Relaxed structures: Mg3CdZn2O6

One point defect at a time was put into Mg3CdZn2O6: Cd-on-Zn antisite; Mg interstitial; F interstitial. The perfect cell has 24 atoms. Its lattice was held, and the atoms relaxed.

Mg3CdZn2O6 (C222), relaxed in r2SCAN+D3(BJ):
{"group": "C222", "cell": {"a": 4.656, "b": 13.828, "c": 4.601}, "sites": [["Cd", "2c", 0, 0.5, 0.5], ["Mg", "2a", 0, 0, 0], ["Mg", "4g", 0, 0.3289, 0], ["O", "4k", 0.25, 0.25, 0.748], ["O", "8l", 0.2328, 0.0908, 0.2276], ["Zn", "4h", 0, 0.1695, 0.5]]}

A neutral Cd-on-Zn antisite in Mg3CdZn2O6 (C222), 24-atom cell, relaxed in r2SCAN:
24
Lattice="4.6701 0 4.6176 -4.6701 0 4.6176 2.3351 -6.9407 0" pbc="T T T"
Mg 2.334 -6.903 0.04
O 1.162 -3.46 1.162
Cd 4.642 -6.889 2.317
Zn 2.308 -4.584 2.307
Zn 0.002 -2.349 2.311
Cd -2.309 -0.032 2.302
O -1.171 -3.467 3.449
O 1.242 -5.689 3.523
O 3.435 -3.576 3.546
O 1.094 -1.261 3.566
Mg 2.335 -6.909 4.579
Mg 0.004 -4.597 4.574
Mg -2.337 -2.372 4.621
Mg 2.337 -2.385 4.615
Mg 4.667 -4.596 4.662
O -1.181 -1.139 5.576
O 3.438 -5.731 5.686
O -1.257 -5.63 5.675
O 1.25 -3.586 5.697
O 3.593 -1.275 5.654
Zn 2.363 -4.632 6.929
Cd -0.002 -2.337 6.919
O 1.247 -5.673 8.2
O 1.158 -1.156 8.295

A neutral Cd-on-Zn antisite in Mg3CdZn2O6 (C222), 24-atom cell, relaxed in PBEsol:
24
Lattice="4.6795 0 4.593 -4.6795 0 4.593 2.3398 -6.9622 0" pbc="T T T"
Mg 2.339 -6.926 0.039
O 1.164 -3.47 1.16
Cd 4.651 -6.912 2.309
Zn 2.313 -4.599 2.292
Zn 0.002 -2.356 2.299
Cd -2.314 -0.03 2.286
O -1.172 -3.479 3.428
O 1.244 -5.708 3.498
O 3.441 -3.585 3.521
O 1.095 -1.263 3.542
Mg 2.339 -6.931 4.556
Mg 0.004 -4.614 4.551
Mg 4.677 -4.61 4.636
Mg -2.34 -2.38 4.597
Mg 2.341 -2.387 4.59
O 3.601 -1.279 5.63
O -1.184 -1.141 5.555
O -1.257 -5.652 5.651
O 3.444 -5.747 5.662
O 1.252 -3.596 5.672
Zn 2.368 -4.645 6.895
Cd -0.001 -2.345 6.882
O 1.25 -5.692 8.151
O 1.163 -1.16 8.241

A neutral Cd-on-Zn antisite in Mg3CdZn2O6 (C222), 24-atom cell, relaxed in r2SCAN+D3(BJ):
24
Lattice="4.6563 0 4.6006 -4.6563 0 4.6006 2.3281 -6.9141 0" pbc="T T T"
Mg 2.327 -6.876 0.041
O 1.158 -3.446 1.158
Cd 4.628 -6.862 2.31
Zn 2.302 -4.566 2.297
Zn 0.002 -2.339 2.303
Cd -2.302 -0.034 2.294
O -1.168 -3.453 3.436
O 1.238 -5.667 3.51
O 3.425 -3.564 3.533
O 1.091 -1.256 3.554
Mg 2.328 -6.882 4.562
Mg 0.004 -4.579 4.556
Mg 4.654 -4.578 4.646
Mg -2.33 -2.365 4.604
Mg 2.33 -2.376 4.598
O 3.583 -1.272 5.631
O -1.178 -1.133 5.553
O 3.428 -5.709 5.665
O -1.253 -5.607 5.652
O 1.246 -3.573 5.675
Zn 2.357 -4.615 6.904
Cd -0.002 -2.327 6.893
O 1.244 -5.65 8.171
O 1.155 -1.152 8.266

A neutral Mg interstitial in Mg3CdZn2O6 (C222), 24-atom cell, relaxed in r2SCAN:
25
Lattice="4.6701 0 4.6176 -4.6701 0 4.6176 2.3351 -6.9407 0" pbc="T T T"
O 1.199 -3.399 0.989
Mg 0.221 -0.526 0.962
Zn 2.401 -4.471 2.165
Zn 0.017 -2.707 2.417
O 1.075 -1.05 3.035
O 1.204 -5.576 3.313
O 3.546 -3.306 3.293
O -1.302 -3.768 3.458
Mg 2.321 -6.853 4.315
Mg 2.401 -2.033 4.334
Mg -2.323 -2.273 4.426
Mg 4.644 -4.543 4.512
O 5.668 -6.355 4.606
Mg 0.157 -4.526 4.608
O 1.063 -3.033 5.405
O 3.23 -5.509 5.464
O -1.102 -1.112 5.451
O -1.184 -5.659 5.568
O 3.409 -1.701 6.006
Zn 2.048 -4.308 6.487
Cd 4.61 -6.829 6.598
Zn -0.019 -2.094 6.797
Cd 0.458 -6.499 6.897
O 0.99 -0.937 8.233
Mg 2.63 -5.749 8.413

A neutral Mg interstitial in Mg3CdZn2O6 (C222), 24-atom cell, relaxed in PBEsol:
25
Lattice="4.6795 0 4.593 -4.6795 0 4.593 2.3398 -6.9622 0" pbc="T T T"
O 1.197 -3.414 0.989
Mg 0.235 -0.534 0.987
Zn 2.406 -4.48 2.158
Zn 0.014 -2.723 2.408
O 1.065 -1.05 3.002
O 1.215 -5.592 3.303
O 3.557 -3.319 3.277
O -1.317 -3.783 3.433
Mg 2.335 -6.874 4.308
Mg 2.411 -2.012 4.292
Mg -2.329 -2.283 4.402
O 5.66 -6.399 4.538
Mg 4.651 -4.566 4.489
Mg 0.15 -4.534 4.589
O 1.062 -3.023 5.368
O -1.109 -1.115 5.434
O -1.205 -5.676 5.533
O 3.241 -5.535 5.483
O 3.41 -1.706 5.983
Zn 2.061 -4.281 6.451
Cd 4.648 -6.855 6.573
Cd 0.451 -6.508 6.834
Zn -0.014 -2.095 6.771
O 0.994 -0.941 8.191
Mg 2.647 -5.814 8.325

A neutral Mg interstitial in Mg3CdZn2O6 (C222), 24-atom cell, relaxed in r2SCAN+D3(BJ):
25
Lattice="4.6563 0 4.6006 -4.6563 0 4.6006 2.3281 -6.9141 0" pbc="T T T"
O 1.196 -3.388 0.978
Mg 0.227 -0.537 0.975
Zn 2.395 -4.448 2.161
Zn 0.028 -2.71 2.42
O 1.074 -1.042 3.013
O 1.199 -5.552 3.302
O 3.537 -3.285 3.283
O -1.299 -3.764 3.448
Mg 2.318 -6.826 4.296
Mg 2.405 -2 4.318
Mg -2.316 -2.266 4.399
Mg 4.63 -4.527 4.487
O 5.639 -6.362 4.579
Mg 0.155 -4.511 4.6
O 3.219 -5.484 5.446
O 1.058 -3.007 5.371
O -1.104 -1.104 5.425
O -1.191 -5.641 5.551
O 3.396 -1.706 6.007
Zn 2.044 -4.274 6.464
Cd 4.595 -6.803 6.578
Zn -0.018 -2.082 6.768
Cd 0.461 -6.463 6.862
O 0.983 -0.932 8.204
Mg 2.617 -5.741 8.381

A neutral F interstitial in Mg3CdZn2O6 (C222), 24-atom cell, spin-polarized, relaxed in r2SCAN:
25
Lattice="4.6701 0 4.6176 -4.6701 0 4.6176 2.3351 -6.9407 0" pbc="T T T"
O 1.113 -3.489 1.124
Zn 2.27 -4.576 2.297
Zn -0.028 -2.355 2.25
Cd 2.291 -0.048 2.292
F -1.131 -5.817 3.395
O -1.228 -3.362 3.378
O 3.434 -3.445 3.393
O 1.305 -5.718 3.519
O 1.049 -1.32 3.53
Mg -0.109 -4.634 4.533
Mg 4.594 -4.545 4.551
Mg -2.399 -2.391 4.573
Mg 2.281 -2.411 4.571
Mg -0.035 -0.074 4.566
O 3.372 -5.708 5.513
O 3.602 -1.275 5.54
O -1.149 -1.289 5.627
O 1.115 -3.54 5.699
O -1.324 -5.692 5.791
Zn -0.046 -2.413 6.837
Cd 2.363 -0.094 6.759
Zn 2.299 -4.624 6.866
O 1.097 -5.665 8.135
O 1.037 -1.39 8.075
Mg 2.363 -6.894 9.103

A neutral F interstitial in Mg3CdZn2O6 (C222), 24-atom cell, spin-polarized, relaxed in PBEsol:
25
Lattice="4.6795 0 4.593 -4.6795 0 4.593 2.3398 -6.9622 0" pbc="T T T"
O 1.12 -3.499 1.12
Zn -0.029 -2.365 2.236
Zn 2.272 -4.591 2.289
Cd 2.299 -0.053 2.276
F -1.15 -5.837 3.39
O 3.444 -3.451 3.369
O -1.226 -3.381 3.354
O 1.297 -5.74 3.488
O 1.05 -1.322 3.5
Mg -0.099 -4.653 4.508
Mg 4.605 -4.557 4.524
Mg -2.397 -2.396 4.548
Mg 2.284 -2.416 4.547
Mg -0.035 -0.063 4.534
O 3.383 -5.723 5.49
O 3.603 -1.283 5.519
O -1.146 -1.289 5.601
O 1.115 -3.549 5.673
O -1.321 -5.713 5.773
Cd 2.368 -0.086 6.727
Zn 2.301 -4.637 6.822
Zn -0.043 -2.415 6.802
O 1.044 -1.389 8.028
O 1.097 -5.688 8.082
Mg 2.358 -6.927 9.064

A neutral F interstitial in Mg3CdZn2O6 (C222), 24-atom cell, spin-polarized, relaxed in r2SCAN+D3(BJ):
25
Lattice="4.6563 0 4.6006 -4.6563 0 4.6006 2.3281 -6.9141 0" pbc="T T T"
O 1.109 -3.477 1.119
Zn -0.027 -2.345 2.241
Zn 2.26 -4.557 2.289
Cd 2.285 -0.047 2.284
F -1.124 -5.793 3.381
O 3.423 -3.432 3.38
O -1.224 -3.347 3.366
O 1.3 -5.696 3.51
O 1.046 -1.316 3.519
Mg -0.11 -4.614 4.519
Mg 4.581 -4.527 4.533
Mg -2.394 -2.382 4.557
Mg 2.275 -2.402 4.555
Mg -0.036 -0.076 4.551
O 3.362 -5.687 5.492
O 3.595 -1.272 5.515
O -1.147 -1.286 5.606
O 1.112 -3.527 5.677
O -1.322 -5.67 5.77
Cd 2.358 -0.097 6.731
Zn 2.292 -4.605 6.84
Zn -0.046 -2.403 6.812
O 1.035 -1.384 8.044
O 1.096 -5.642 8.106
Mg 2.358 -6.868 9.069
